Relaxed structures: Sc3Pb

Films of Sc3Pb with (100) faces were cut to different thicknesses. Each has the bulk's composition, and bare surfaces. The in-plane lattice was held at the bulk's, and all atoms relaxed.

Sc3Pb (I4/mmm), relaxed in PBEsol (GPAW):
{"group": "I4/mmm", "cell": {"a": 4.317, "c": 9.771}, "sites": [["Pb", "2a", 0, 0, 0], ["Sc", "2b", 0, 0, 0.5], ["Sc", "4d", 0, 0.5, 0.25]]}

Sc3Pb (I4/mmm), relaxed in BLYP (SIESTA):
{"group": "I4/mmm", "cell": {"a": 4.432, "c": 10.099}, "sites": [["Pb", "2a", 0, 0, 0], ["Sc", "2b", 0, 0, 0.5], ["Sc", "4d", 0, 0.5, 0.25]]}

The (100) surface of Sc3Pb (I4/mmm), 4.3 Å film, relaxed in PBEsol (GPAW):
8
Lattice="9.7716 0 0 0 4.3168 0 0 0 15.1611" pbc="T T F"
Sc 0 2.158 6.324
Sc 2.712 0 6.533
Sc 7.059 0 6.533
Pb 4.886 2.158 6.793
Pb 0 0 8.368
Sc 2.174 2.158 8.628
Sc 7.598 2.158 8.628
Sc 4.886 0 8.837

The (100) surface of Sc3Pb (I4/mmm), 4.3 Å film, relaxed in BLYP (SIESTA):
8
Lattice="10.0992 0 0 0 4.4318 0 0 0 15.1611" pbc="T T F"
Sc 2.695 0 6.537
Sc 7.404 0 6.537
Sc 0 2.216 6.501
Pb 5.05 2.216 6.561
Pb 0 0 8.6
Sc 2.354 2.216 8.624
Sc 7.745 2.216 8.624
Sc 5.05 0 8.66

The (100) surface of Sc3Pb (I4/mmm), 6.5 Å film, relaxed in PBEsol (GPAW):
12
Lattice="9.7716 0 0 0 4.3168 0 0 0 17.3223" pbc="T T F"
Sc 2.664 0 6.457
Sc 7.107 0 6.457
Sc 0 2.158 6.505
Pb 4.886 2.158 6.485
Pb 0 0 8.661
Sc 4.886 0 8.661
Sc 2.38 2.158 8.661
Sc 7.392 2.158 8.661
Sc 0 2.158 10.817
Pb 4.886 2.158 10.837
Sc 2.664 0 10.865
Sc 7.107 0 10.865

The (100) surface of Sc3Pb (I4/mmm), 6.5 Å film, relaxed in BLYP (SIESTA):
12
Lattice="10.0992 0 0 0 4.4318 0 0 0 17.3223" pbc="T T F"
Pb 5.05 2.216 6.346
Sc 2.729 0 6.463
Sc 7.37 0 6.463
Sc 0 2.216 6.471
Pb 0 0 8.661
Sc 5.05 0 8.661
Sc 2.48 2.216 8.661
Sc 7.62 2.216 8.661
Sc 2.729 0 10.86
Sc 7.37 0 10.86
Sc 0 2.216 10.851
Pb 5.05 2.216 10.977
